Computed properties of VTaCN (P3m1)

This crystal was derived from VNbCN (P3m1; itself made from NbN by substitution) by replacing Nb by Ta.

VASP relaxed the cell in PBE, with PBE PAW potentials (C, N, V_sv, Ta_pv), a 520 eV cutoff, Gaussian smearing of 0.1 eV. A copy was also relaxed with the machine-learned potential PET-OMat-S.

Computing times, on virtual CPUs of a shared server
Method | k-points | One run
PBE (VASP) | 15×15×7 | 66 s on 1 CPU
TPSS (VASP) | 15×15×7 | 3 min on 1 CPU
PET-OMat-S | n/a | under 1 s on 1 CPU
One run is the wall time to compute the 4-atom cell from scratch, at fixed geometry with those k-points, plus any analysis of its bands, orbitals and charges, which differs between methods.

The density of states is a broadened average over interpolated bands, and can be 20% or more from the value at the Fermi level itself. The formation energy's elemental references include diamond-cubic C. The Fermi velocity is from interpolated bands, which at times puts it 10 to 20% too low.

The crystal is trigonal (P3m1). Its primitive cell in fractional coordinates:
a, b, c = 2.916, 2.916, 5.535 Å; α, β, γ = 90°, 90°, 120°
C 0.3333 0.6667 0.0153
N 0.3333 0.6667 0.4881
V 0.6667 0.3333 0.2462
Ta 0.6667 0.3333 0.7504

At 0 K, PET-OMat-S finds no imaginary vibration in a supercell of 16 atoms.

Property | PBE | PET-OMat-S
Formation energy (eV/atom) | −0.646 | −0.727
Volume per atom (Å³) | 10.19 | 10.12
Bulk modulus (GPa) | n/a | 312
Density of states at E_F (states/eV per atom) | 0.69 | n/a
Mean Fermi velocity (10⁵ m/s) | 2.8 | n/a

It has no band gap in PBE, and the states at the Fermi level are mainly V d and Ta d.